Relaxed structures: SnSi3O8

In SnSi3O8, a fraction x of the Sn atoms was replaced by Ge. Every composition used one cell of 24 atoms with 2 of these sites, and the atoms and the lattice relaxed.

SnSi3O8 (C2/m), relaxed in rev-vdW-DF2 (VASP):
{"group": "C2/m", "cell": {"a": 8.602, "b": 5.712, "c": 4.373, "beta": 91.69}, "sites": [["O", "4i", 0.1533, 0, 0.65], ["O", "4i", 0.1579, 0.5, 0.7097], ["O", "8j", 0.1029, 0.2784, 0.2041], ["Si", "2b", 0, 0.5, 0], ["Si", "4f", 0.25, 0.25, 0.5], ["Sn", "2a", 0, 0, 0]]}

SnGeSi6O16 (C2/m), relaxed in r2SCAN (VASP):
{"group": "C2/m", "cell": {"a": 11.991, "b": 5.56, "c": 8.531, "beta": 134.28}, "sites": [["Ge", "2a", 0, 0, 0], ["O", "4i", 0.1463, 0.5, 0.3061], ["O", "4i", 0.1493, 0, 0.803], ["O", "4i", 0.1659, 0, 0.3145], ["O", "4i", 0.1683, 0.5, 0.8281], ["O", "8j", 0.0985, 0.2619, 0.9995], ["O", "8j", 0.1027, 0.2219, 0.4994], ["Si", "2b", 0, 0.5, 0], ["Si", "2c", 0, 0, 0.5], ["Si", "4e", 0.25, 0.25, 0], ["Si", "4f", 0.25, 0.25, 0.5], ["Sn", "2d", 0, 0.5, 0.5]]}

SnGeSi6O16 (C2/m), relaxed in rev-vdW-DF2 (VASP):
{"group": "C2/m", "cell": {"a": 12.063, "b": 5.614, "c": 8.578, "beta": 134.22}, "sites": [["Ge", "2a", 0, 0, 0], ["O", "4i", 0.1462, 0.5, 0.3061], ["O", "4i", 0.1491, 0, 0.8031], ["O", "4i", 0.1671, 0, 0.3157], ["O", "4i", 0.1692, 0.5, 0.8284], ["O", "8j", 0.0988, 0.2636, 0.9993], ["O", "8j", 0.1025, 0.2216, 0.4991], ["Si", "2b", 0, 0.5, 0], ["Si", "2c", 0, 0, 0.5], ["Si", "4e", 0.25, 0.25, 0], ["Si", "4f", 0.25, 0.25, 0.5], ["Sn", "2d", 0, 0.5, 0.5]]}

SnGeSi6O16 (C2/m), relaxed in LDA (SIESTA):
{"group": "C2/m", "cell": {"a": 11.907, "b": 5.585, "c": 8.458, "beta": 134.18}, "sites": [["Ge", "2a", 0, 0, 0], ["O", "4i", 0.1457, 0.5, 0.3056], ["O", "4i", 0.1488, 0, 0.8021], ["O", "4i", 0.1678, 0, 0.3152], ["O", "4i", 0.1703, 0.5, 0.8291], ["O", "8j", 0.0986, 0.2637, 0.9987], ["O", "8j", 0.1026, 0.2202, 0.4985], ["Si", "2b", 0, 0.5, 0], ["Si", "2c", 0, 0, 0.5], ["Si", "4e", 0.25, 0.25, 0], ["Si", "4f", 0.25, 0.25, 0.5], ["Sn", "2d", 0, 0.5, 0.5]]}

GeSi3O8 (C2/m), relaxed in rev-vdW-DF2 (VASP):
{"group": "C2/m", "cell": {"a": 8.523, "b": 5.515, "c": 4.278, "beta": 90.5}, "sites": [["Ge", "2a", 0, 0, 0], ["O", "4i", 0.1538, 0, 0.6761], ["O", "4i", 0.1557, 0.5, 0.6998], ["O", "8j", 0.0998, 0.2635, 0.1985], ["Si", "2b", 0, 0.5, 0], ["Si", "4f", 0.25, 0.25, 0.5]]}
